Relaxed structures: C4HN5

A uniaxial stress strained C4HN5 along [100]. Positive strain is tensile. The atoms and the rest of the lattice relaxed, so that the only stress is the imposed one.

C4HN5 (P21/c), relaxed in r2SCAN+D3(BJ):
{"group": "P2_1/c", "cell": {"a": 5.987, "b": 10.927, "c": 7.513, "beta": 94.08}, "sites": [["C", "4e", 0.0229, 0.6514, 0.3181], ["C", "4e", 0.178, 0.207, 0.2507], ["C", "4e", 0.198, 0.5957, 0.2308], ["C", "4e", 0.2281, 0.5814, 0.0476], ["H", "4e", 0.3505, 0.5686, 0.6269], ["N", "4e", 0.0748, 0.6438, 0.4941], ["N", "4e", 0.2515, 0.5706, 0.8973], ["N", "4e", 0.2679, 0.5868, 0.5059], ["N", "4e", 0.3431, 0.2482, 0.8061], ["N", "4e", 0.3508, 0.5553, 0.3559]]}

C4HN5 (P21/c), relaxed in rVV10:
{"group": "P2_1/c", "cell": {"a": 5.97, "b": 10.893, "c": 7.542, "beta": 93.74}, "sites": [["C", "4e", 0.0211, 0.6526, 0.317], ["C", "4e", 0.181, 0.2088, 0.2515], ["C", "4e", 0.1976, 0.5958, 0.2294], ["C", "4e", 0.2286, 0.5811, 0.0461], ["H", "4e", 0.3511, 0.5689, 0.6273], ["N", "4e", 0.0724, 0.6455, 0.4938], ["N", "4e", 0.2533, 0.5697, 0.8952], ["N", "4e", 0.2678, 0.5872, 0.5058], ["N", "4e", 0.3483, 0.2461, 0.8057], ["N", "4e", 0.3517, 0.5547, 0.3544]]}

C4HN5 (P21/c), relaxed in r2SCAN+D3(BJ)-ATM:
{"group": "P2_1/c", "cell": {"a": 6.0, "b": 10.982, "c": 7.519, "beta": 94.15}, "sites": [["C", "4e", 0.0237, 0.6512, 0.3181], ["C", "4e", 0.1767, 0.2066, 0.2507], ["C", "4e", 0.1983, 0.5958, 0.231], ["C", "4e", 0.2279, 0.5816, 0.0479], ["H", "4e", 0.3505, 0.5684, 0.6267], ["N", "4e", 0.0756, 0.6435, 0.494], ["N", "4e", 0.2509, 0.5709, 0.8977], ["N", "4e", 0.2682, 0.5868, 0.5059], ["N", "4e", 0.3415, 0.2489, 0.8063], ["N", "4e", 0.3507, 0.5554, 0.3559]]}

C4HN5 (P21/c), +0.5% uniaxial strain along [100], relaxed in r2SCAN+D3(BJ):
{"group": "P2_1/c", "cell": {"a": 6.011, "b": 10.89, "c": 7.513, "beta": 94.16}, "sites": [["C", "4e", 0.024, 0.6512, 0.3175], ["C", "4e", 0.1764, 0.2067, 0.2515], ["C", "4e", 0.1989, 0.5958, 0.2304], ["C", "4e", 0.2289, 0.5815, 0.0473], ["H", "4e", 0.3507, 0.5685, 0.6267], ["N", "4e", 0.0756, 0.6435, 0.4936], ["N", "4e", 0.2521, 0.5708, 0.897], ["N", "4e", 0.2684, 0.5868, 0.5056], ["N", "4e", 0.3412, 0.2486, 0.8071], ["N", "4e", 0.3513, 0.5555, 0.3557]]}

C4HN5 (P21/c), +0.5% uniaxial strain along [100], relaxed in rVV10:
{"group": "P2_1/c", "cell": {"a": 6.001, "b": 10.858, "c": 7.539, "beta": 93.83}, "sites": [["C", "4e", 0.0226, 0.6524, 0.316], ["C", "4e", 0.1789, 0.2083, 0.2527], ["C", "4e", 0.1988, 0.5958, 0.2287], ["C", "4e", 0.2296, 0.5811, 0.0453], ["H", "4e", 0.3513, 0.5688, 0.6269], ["N", "4e", 0.0737, 0.6452, 0.493], ["N", "4e", 0.2542, 0.5696, 0.8944], ["N", "4e", 0.2686, 0.5872, 0.5052], ["N", "4e", 0.3458, 0.2468, 0.8072], ["N", "4e", 0.3524, 0.5549, 0.3539]]}

C4HN5 (P21/c), +0.5% uniaxial strain along [100], relaxed in r2SCAN+D3(BJ)-ATM:
{"group": "P2_1/c", "cell": {"a": 6.031, "b": 10.939, "c": 7.519, "beta": 94.25}, "sites": [["C", "4e", 0.0249, 0.6509, 0.3176], ["C", "4e", 0.175, 0.2061, 0.2515], ["C", "4e", 0.1992, 0.5958, 0.2307], ["C", "4e", 0.2287, 0.5817, 0.0477], ["H", "4e", 0.3506, 0.5683, 0.6267], ["N", "4e", 0.0764, 0.6431, 0.4936], ["N", "4e", 0.2516, 0.5711, 0.8974], ["N", "4e", 0.2686, 0.5867, 0.5057], ["N", "4e", 0.3393, 0.2495, 0.8073], ["N", "4e", 0.3511, 0.5556, 0.3559]]}

C4HN5 (P21/c), +1% uniaxial strain along [100], relaxed in r2SCAN+D3(BJ):
{"group": "P2_1/c", "cell": {"a": 6.041, "b": 10.851, "c": 7.51, "beta": 94.19}, "sites": [["C", "4e", 0.0246, 0.6509, 0.3181], ["C", "4e", 0.1752, 0.2062, 0.2508], ["C", "4e", 0.1991, 0.5957, 0.2309], ["C", "4e", 0.229, 0.5815, 0.0477], ["H", "4e", 0.3507, 0.5686, 0.6273], ["N", "4e", 0.0763, 0.6432, 0.4942], ["N", "4e", 0.2523, 0.5708, 0.8974], ["N", "4e", 0.2687, 0.5868, 0.5062], ["N", "4e", 0.3395, 0.2492, 0.8062], ["N", "4e", 0.3512, 0.5556, 0.3562]]}

C4HN5 (P21/c), +1% uniaxial strain along [100], relaxed in rVV10:
{"group": "P2_1/c", "cell": {"a": 6.03, "b": 10.809, "c": 7.539, "beta": 93.84}, "sites": [["C", "4e", 0.0231, 0.652, 0.3171], ["C", "4e", 0.1778, 0.2079, 0.2515], ["C", "4e", 0.1988, 0.5958, 0.2295], ["C", "4e", 0.2296, 0.5811, 0.0462], ["H", "4e", 0.3514, 0.5688, 0.6277], ["N", "4e", 0.0742, 0.6448, 0.494], ["N", "4e", 0.2541, 0.5698, 0.8953], ["N", "4e", 0.2687, 0.5872, 0.5061], ["N", "4e", 0.344, 0.2472, 0.8058], ["N", "4e", 0.3522, 0.5551, 0.3547]]}

C4HN5 (P21/c), +1% uniaxial strain along [100], relaxed in r2SCAN+D3(BJ)-ATM:
{"group": "P2_1/c", "cell": {"a": 6.061, "b": 10.9, "c": 7.517, "beta": 94.27}, "sites": [["C", "4e", 0.0257, 0.6506, 0.3181], ["C", "4e", 0.1736, 0.2056, 0.251], ["C", "4e", 0.1995, 0.5957, 0.2311], ["C", "4e", 0.2289, 0.5817, 0.048], ["H", "4e", 0.3507, 0.5683, 0.6271], ["N", "4e", 0.0772, 0.6428, 0.4941], ["N", "4e", 0.2518, 0.5711, 0.8977], ["N", "4e", 0.2689, 0.5867, 0.5061], ["N", "4e", 0.3374, 0.2499, 0.3065], ["N", "4e", 0.3512, 0.5557, 0.3562]]}

C4HN5 (P21/c), +1.5% uniaxial strain along [100], relaxed in r2SCAN+D3(BJ):
{"group": "P2_1/c", "cell": {"a": 6.071, "b": 10.815, "c": 7.508, "beta": 94.21}, "sites": [["C", "4e", 0.0256, 0.6506, 0.3186], ["C", "4e", 0.1737, 0.2057, 0.2503], ["C", "4e", 0.1995, 0.5956, 0.2313], ["C", "4e", 0.2293, 0.5814, 0.0481], ["H", "4e", 0.3508, 0.5685, 0.6278], ["N", "4e", 0.0772, 0.643, 0.4947], ["N", "4e", 0.2527, 0.5708, 0.8977], ["N", "4e", 0.2691, 0.5868, 0.5067], ["N", "4e", 0.3375, 0.2498, 0.8056], ["N", "4e", 0.3513, 0.5557, 0.3566]]}

C4HN5 (P21/c), +1.5% uniaxial strain along [100], relaxed in rVV10:
{"group": "P2_1/c", "cell": {"a": 6.06, "b": 10.773, "c": 7.537, "beta": 93.82}, "sites": [["C", "4e", 0.0243, 0.6518, 0.3174], ["C", "4e", 0.176, 0.2075, 0.2511], ["C", "4e", 0.1994, 0.5957, 0.2297], ["C", "4e", 0.23, 0.581, 0.0462], ["H", "4e", 0.3516, 0.5688, 0.6278], ["N", "4e", 0.0753, 0.6446, 0.4943], ["N", "4e", 0.2542, 0.5697, 0.8952], ["N", "4e", 0.2693, 0.5872, 0.5062], ["N", "4e", 0.3417, 0.2477, 0.8053], ["N", "4e", 0.3525, 0.5552, 0.3547]]}

C4HN5 (P21/c), +1.5% uniaxial strain along [100], relaxed in r2SCAN+D3(BJ)-ATM:
{"group": "P2_1/c", "cell": {"a": 6.091, "b": 10.863, "c": 7.514, "beta": 94.28}, "sites": [["C", "4e", 0.0267, 0.6503, 0.3186], ["C", "4e", 0.1721, 0.2051, 0.2505], ["C", "4e", 0.1999, 0.5956, 0.2314], ["C", "4e", 0.2292, 0.5816, 0.0483], ["H", "4e", 0.3507, 0.5683, 0.6276], ["N", "4e", 0.0781, 0.6426, 0.4946], ["N", "4e", 0.2522, 0.571, 0.898], ["N", "4e", 0.2693, 0.5866, 0.5066], ["N", "4e", 0.3354, 0.2493, 0.306], ["N", "4e", 0.3512, 0.5558, 0.3566]]}

C4HN5 (P21/c), +1.5% uniaxial strain along [100], other dimensions held, relaxed in r2SCAN+D3(BJ):
{"group": "P2_1/c", "cell": {"a": 6.071, "b": 10.935, "c": 7.514, "beta": 94.15}, "sites": [["C", "4e", 0.0266, 0.6504, 0.3182], ["C", "4e", 0.1723, 0.2052, 0.2508], ["C", "4e", 0.2001, 0.5956, 0.2309], ["C", "4e", 0.2294, 0.5816, 0.0477], ["H", "4e", 0.3506, 0.5682, 0.627], ["N", "4e", 0.0779, 0.6427, 0.4942], ["N", "4e", 0.2521, 0.571, 0.8973], ["N", "4e", 0.2693, 0.5866, 0.506], ["N", "4e", 0.3358, 0.2493, 0.3065], ["N", "4e", 0.3514, 0.5556, 0.356]]}

C4HN5 (P21/c), +1.5% uniaxial strain along [100], other dimensions held, relaxed in rVV10:
{"group": "P2_1/c", "cell": {"a": 6.06, "b": 10.893, "c": 7.541, "beta": 93.81}, "sites": [["C", "4e", 0.0248, 0.6516, 0.3176], ["C", "4e", 0.1752, 0.2069, 0.251], ["C", "4e", 0.1995, 0.5957, 0.2299], ["C", "4e", 0.2297, 0.5812, 0.0464], ["H", "4e", 0.3512, 0.5686, 0.6278], ["N", "4e", 0.0757, 0.6444, 0.4944], ["N", "4e", 0.2538, 0.57, 0.8955], ["N", "4e", 0.2693, 0.5871, 0.5063], ["N", "4e", 0.3406, 0.2486, 0.8055], ["N", "4e", 0.3522, 0.5552, 0.3548]]}

C4HN5 (P21/c), +1.5% uniaxial strain along [100], other dimensions held, relaxed in r2SCAN+D3(BJ)-ATM:
{"group": "P2_1/c", "cell": {"a": 6.091, "b": 10.984, "c": 7.52, "beta": 94.24}, "sites": [["C", "4e", 0.0276, 0.6501, 0.3182], ["C", "4e", 0.1708, 0.2046, 0.251], ["C", "4e", 0.2004, 0.5956, 0.231], ["C", "4e", 0.2294, 0.5817, 0.0479], ["H", "4e", 0.3504, 0.568, 0.6269], ["N", "4e", 0.0788, 0.6423, 0.4941], ["N", "4e", 0.2517, 0.5713, 0.8976], ["N", "4e", 0.2695, 0.5864, 0.506], ["N", "4e", 0.3338, 0.2484, 0.3069], ["N", "4e", 0.3513, 0.5557, 0.3561]]}
